Relaxed structures: InBiO4

In InBiO4, one In atom in 4 was replaced by Zn or Ga. All runs used one cell of 24 atoms, in which the atoms and the lattice relaxed.

Zn substituting for In in InBiO4 (P2/c), 1 in 4, spin-polarized, relaxed in r2SCAN:
24
Lattice="-4.7791 0 -5.4277 4.9132 0 -5.3371 -4.8461 -5.9425 -0.0453" pbc="T T T"
In -2.331 -3.923 -9.399
Bi 0.117 -1.028 -9.419
O -3.625 -5.367 -8.512
O -3.384 -2.257 -8.524
O -1.036 -0.63 -7.686
O -1.347 -3.648 -7.462
Bi -4.805 -4.973 -6.796
Zn -2.339 -1.863 -6.751
O -3.331 -3.648 -6.04
O 1.337 -3.597 -5.785
O -3.642 -0.63 -5.815
O 1.194 -0.592 -5.774
O -1.054 -5.367 -4.989
O -5.864 -5.289 -5.005
O -5.991 -2.41 -5.027
O -1.294 -2.257 -4.977
In -2.348 -3.923 -4.102
Bi 0.05 -1.051 -4.037
O -3.727 -5.289 -3.159
O -3.6 -2.41 -3.137
O -1.237 -3.597 -2.289
O -1.093 -0.592 -2.3
Bi -4.787 -4.973 -1.368
In -2.406 -1.996 -1.368

Zn substituting for In in InBiO4 (P2/c), 1 in 4, spin-polarized, relaxed in PBEsol:
24
Lattice="-4.8094 0 -5.3735 5.0019 0 -5.3344 -4.9056 -5.8869 -0.0195" pbc="T T T"
Bi 0.168 -1.029 -9.369
In -2.267 -3.942 -9.314
O -3.623 -5.324 -8.418
O -3.383 -2.297 -8.412
O -1.018 -0.616 -7.637
O -1.177 -3.522 -7.513
Bi -4.835 -4.877 -6.722
Zn -2.333 -1.912 -6.702
O -3.488 -3.522 -5.892
O -3.647 -0.616 -5.767
O 1.402 -3.523 -5.719
O 1.249 -0.562 -5.719
O -5.937 -5.295 -4.962
O -1.042 -5.324 -4.986
O -6.075 -2.392 -4.967
O -1.282 -2.297 -4.992
In -2.398 -3.942 -4.091
Bi 0.072 -1.068 -4.015
O -3.73 -5.295 -3.109
O -3.592 -2.392 -3.103
O -1.258 -3.523 -2.312
O -1.104 -0.562 -2.312
Bi -4.832 -4.877 -1.348
In -2.429 -1.937 -1.348

Ga substituting for In in InBiO4 (P2/c), 1 in 4, relaxed in r2SCAN:
24
Lattice="-4.7714 0 -5.3536 4.9806 0 -5.3313 -4.876 -5.8289 -0.0111" pbc="T T T"
In -2.246 -3.901 -9.28
Bi 0.183 -1.047 -9.349
O -3.623 -5.277 -8.394
O -3.352 -2.254 -8.355
O -1.02 -0.667 -7.568
O -1.174 -3.465 -7.495
Bi -4.787 -4.812 -6.683
Ga -2.307 -1.957 -6.684
O -3.44 -3.465 -5.872
O -3.594 -0.667 -5.799
O 1.399 -3.502 -5.709
O 1.257 -0.545 -5.693
O -0.992 -5.277 -4.973
O -1.262 -2.254 -5.012
O -5.883 -5.222 -4.939
O -6.058 -2.347 -4.94
In -2.369 -3.901 -4.087
Bi 0.078 -1.045 -4.007
O -3.712 -5.222 -3.097
O -3.537 -2.347 -3.096
O -1.242 -3.502 -2.304
O -1.1 -0.545 -2.321
Bi -4.808 -4.812 -1.353
In -2.412 -1.917 -1.341

Ga substituting for In in InBiO4 (P2/c), 1 in 4, relaxed in PBEsol:
24
Lattice="-4.7888 0 -5.3628 4.9894 0 -5.3323 -4.8891 -5.8296 -0.0153" pbc="T T T"
Bi 0.176 -1.058 -9.358
In -2.26 -3.911 -9.292
O -3.63 -5.29 -8.401
O -3.365 -2.27 -8.359
O -1.036 -0.656 -7.581
O -1.186 -3.449 -7.511
Bi -4.808 -4.802 -6.695
Ga -2.319 -1.944 -6.692
O -3.452 -3.449 -5.873
O -3.602 -0.656 -5.803
O 1.391 -3.479 -5.699
O 1.265 -0.53 -5.693
O -1.009 -5.29 -4.984
O -5.913 -5.235 -4.953
O -6.068 -2.372 -4.966
O -1.273 -2.27 -5.025
In -2.378 -3.911 -4.092
Bi 0.075 -1.057 -4.011
O -3.715 -5.235 -3.099
O -3.56 -2.372 -3.086
O -1.24 -3.479 -2.322
O -1.115 -0.53 -2.329
Bi -4.82 -4.802 -1.357
In -2.419 -1.906 -1.345
